Relaxed structures: Sb4S3

Biaxial strain was applied to Sb4S3 in the (0001) plane. Positive strain is tensile. The atoms and the rest of the lattice relaxed, so that the only stress is the imposed one.

Sb4S3 (R-3m), unstable to distortion according to a learned potential, relaxed in rev-vdW-DF2 (VASP):
{"group": "R-3m", "cell": {"a": 4.064, "c": 38.292}, "sites": [["S", "3a", 0, 0, 0], ["S", "6c", 0, 0, 0.4143], ["Sb", "6c", 0, 0, 0.1451], ["Sb", "6c", 0, 0, 0.2885]]}

Sb4S3 (R-3m), unstable to distortion according to a learned potential, relaxed in BEEF-vdW (VASP):
{"group": "R-3m", "cell": {"a": 4.067, "c": 41.356}, "sites": [["S", "3a", 0, 0, 0], ["S", "6c", 0, 0, 0.4097], ["Sb", "6c", 0, 0, 0.1465], ["Sb", "6c", 0, 0, 0.2904]]}

Sb4S3 (R-3m), unstable to distortion according to a learned potential, relaxed in LDA (SIESTA):
{"group": "R-3m", "cell": {"a": 4.049, "c": 36.886}, "sites": [["S", "3a", 0, 0, 0], ["S", "6c", 0, 0, 0.4168], ["Sb", "6c", 0, 0, 0.1445], ["Sb", "6c", 0, 0, 0.2877]]}

Sb4S3 (R-3m), -2% biaxial strain in the (0001) plane, relaxed in r2SCAN+rVV10 (VASP):
{"group": "R-3m", "cell": {"a": 3.945, "c": 41.266}, "sites": [["S", "3a", 0, 0, 0], ["S", "6c", 0, 0, 0.4104], ["Sb", "6c", 0, 0, 0.1464], ["Sb", "6c", 0, 0, 0.2905]]}

Sb4S3 (R-3m), -2% biaxial strain in the (0001) plane, relaxed in rev-vdW-DF2 (VASP):
{"group": "R-3m", "cell": {"a": 3.983, "c": 39.423}, "sites": [["S", "3a", 0, 0, 0], ["S", "6c", 0, 0, 0.414], ["Sb", "6c", 0, 0, 0.1452], ["Sb", "6c", 0, 0, 0.2888]]}

Sb4S3 (R-3m), -2% biaxial strain in the (0001) plane, relaxed in BEEF-vdW (VASP) (doubtful: it relaxed to a cell whose proportions differ from the given one's by over 8%):
{"group": "R-3m", "cell": {"a": 3.986, "c": 45.272}, "sites": [["S", "3a", 0, 0, 0], ["S", "6c", 0, 0, 0.4047], ["Sb", "6c", 0, 0, 0.1476], ["Sb", "6c", 0, 0, 0.2933]]}

Sb4S3 (R-3m), -2% biaxial strain in the (0001) plane, relaxed in LDA (SIESTA) (doubtful: it relaxed to a cell whose proportions differ from the given one's by over 8%):
{"group": "R-3m", "cell": {"a": 3.968, "c": 37.81}, "sites": [["S", "3a", 0, 0, 0], ["S", "6c", 0, 0, 0.4169], ["Sb", "6c", 0, 0, 0.1445], ["Sb", "6c", 0, 0, 0.2878]]}

Sb4S3 (R-3m), -1% biaxial strain in the (0001) plane, relaxed in r2SCAN+rVV10 (VASP):
{"group": "R-3m", "cell": {"a": 3.985, "c": 40.403}, "sites": [["S", "3a", 0, 0, 0], ["S", "6c", 0, 0, 0.4111], ["Sb", "6c", 0, 0, 0.1462], ["Sb", "6c", 0, 0, 0.2901]]}

Sb4S3 (R-3m), -1% biaxial strain in the (0001) plane, relaxed in rev-vdW-DF2 (VASP):
{"group": "R-3m", "cell": {"a": 4.024, "c": 38.838}, "sites": [["S", "3a", 0, 0, 0], ["S", "6c", 0, 0, 0.4142], ["Sb", "6c", 0, 0, 0.1451], ["Sb", "6c", 0, 0, 0.2886]]}

Sb4S3 (R-3m), -1% biaxial strain in the (0001) plane, relaxed in BEEF-vdW (VASP):
{"group": "R-3m", "cell": {"a": 4.027, "c": 42.433}, "sites": [["S", "3a", 0, 0, 0], ["S", "6c", 0, 0, 0.4087], ["Sb", "6c", 0, 0, 0.1468], ["Sb", "6c", 0, 0, 0.2911]]}

Sb4S3 (R-3m), -1% biaxial strain in the (0001) plane, relaxed in LDA (SIESTA) (doubtful: it relaxed to a cell whose proportions differ from the given one's by over 8%):
{"group": "R-3m", "cell": {"a": 4.008, "c": 37.342}, "sites": [["S", "3a", 0, 0, 0], ["S", "6c", 0, 0, 0.4169], ["Sb", "6c", 0, 0, 0.1445], ["Sb", "6c", 0, 0, 0.2877]]}

Sb4S3 (R-3m), +1% biaxial strain in the (0001) plane, relaxed in r2SCAN+rVV10 (VASP):
{"group": "R-3m", "cell": {"a": 4.066, "c": 38.839}, "sites": [["S", "3a", 0, 0, 0], ["S", "6c", 0, 0, 0.4121], ["Sb", "6c", 0, 0, 0.1458], ["Sb", "6c", 0, 0, 0.2894]]}

Sb4S3 (R-3m), +1% biaxial strain in the (0001) plane, relaxed in rev-vdW-DF2 (VASP):
{"group": "R-3m", "cell": {"a": 4.105, "c": 37.768}, "sites": [["S", "3a", 0, 0, 0], ["S", "6c", 0, 0, 0.4144], ["Sb", "6c", 0, 0, 0.145], ["Sb", "6c", 0, 0, 0.2884]]}

Sb4S3 (R-3m), +1% biaxial strain in the (0001) plane, relaxed in BEEF-vdW (VASP):
{"group": "R-3m", "cell": {"a": 4.108, "c": 40.397}, "sites": [["S", "3a", 0, 0, 0], ["S", "6c", 0, 0, 0.4105], ["Sb", "6c", 0, 0, 0.1463], ["Sb", "6c", 0, 0, 0.29]]}

Sb4S3 (R-3m), +1% biaxial strain in the (0001) plane, relaxed in LDA (SIESTA):
{"group": "R-3m", "cell": {"a": 4.089, "c": 36.436}, "sites": [["S", "3a", 0, 0, 0], ["S", "6c", 0, 0, 0.4167], ["Sb", "6c", 0, 0, 0.1445], ["Sb", "6c", 0, 0, 0.2877]]}

Sb4S3 (R-3m), +2% biaxial strain in the (0001) plane, relaxed in r2SCAN+rVV10 (VASP):
{"group": "R-3m", "cell": {"a": 4.106, "c": 38.238}, "sites": [["S", "3a", 0, 0, 0], ["S", "6c", 0, 0, 0.4123], ["Sb", "6c", 0, 0, 0.1457], ["Sb", "6c", 0, 0, 0.2893]]}

Sb4S3 (R-3m), +2% biaxial strain in the (0001) plane, relaxed in rev-vdW-DF2 (VASP):
{"group": "R-3m", "cell": {"a": 4.146, "c": 37.266}, "sites": [["S", "3a", 0, 0, 0], ["S", "6c", 0, 0, 0.4144], ["Sb", "6c", 0, 0, 0.145], ["Sb", "6c", 0, 0, 0.2883]]}

Sb4S3 (R-3m), +2% biaxial strain in the (0001) plane, relaxed in BEEF-vdW (VASP):
{"group": "R-3m", "cell": {"a": 4.149, "c": 39.735}, "sites": [["S", "3a", 0, 0, 0], ["S", "6c", 0, 0, 0.4108], ["Sb", "6c", 0, 0, 0.1462], ["Sb", "6c", 0, 0, 0.2897]]}

Sb4S3 (R-3m), +2% biaxial strain in the (0001) plane, relaxed in LDA (SIESTA):
{"group": "R-3m", "cell": {"a": 4.13, "c": 35.992}, "sites": [["S", "3a", 0, 0, 0], ["S", "6c", 0, 0, 0.4166], ["Sb", "6c", 0, 0, 0.1444], ["Sb", "6c", 0, 0, 0.2877]]}

Sb4S3 (R-3m), +2% biaxial strain in the (0001) plane, other dimensions held, relaxed in r2SCAN+rVV10 (VASP):
{"group": "R-3m", "cell": {"a": 4.106, "c": 39.54}, "sites": [["S", "3a", 0, 0, 0], ["S", "6c", 0, 0, 0.4104], ["Sb", "6c", 0, 0, 0.1463], ["Sb", "6c", 0, 0, 0.2902]]}

Sb4S3 (R-3m), +2% biaxial strain in the (0001) plane, other dimensions held, relaxed in rev-vdW-DF2 (VASP):
{"group": "R-3m", "cell": {"a": 4.146, "c": 38.291}, "sites": [["S", "3a", 0, 0, 0], ["S", "6c", 0, 0, 0.4131], ["Sb", "6c", 0, 0, 0.1454], ["Sb", "6c", 0, 0, 0.2889]]}

Sb4S3 (R-3m), +2% biaxial strain in the (0001) plane, other dimensions held, relaxed in BEEF-vdW (VASP):
{"group": "R-3m", "cell": {"a": 4.149, "c": 41.357}, "sites": [["S", "3a", 0, 0, 0], ["S", "6c", 0, 0, 0.4084], ["Sb", "6c", 0, 0, 0.1469], ["Sb", "6c", 0, 0, 0.2909]]}

Sb4S3 (R-3m), +2% biaxial strain in the (0001) plane, other dimensions held, relaxed in LDA (SIESTA):
{"group": "R-3m", "cell": {"a": 4.13, "c": 36.883}, "sites": [["S", "3a", 0, 0, 0], ["S", "6c", 0, 0, 0.4156], ["Sb", "6c", 0, 0, 0.1449], ["Sb", "6c", 0, 0, 0.2881]]}
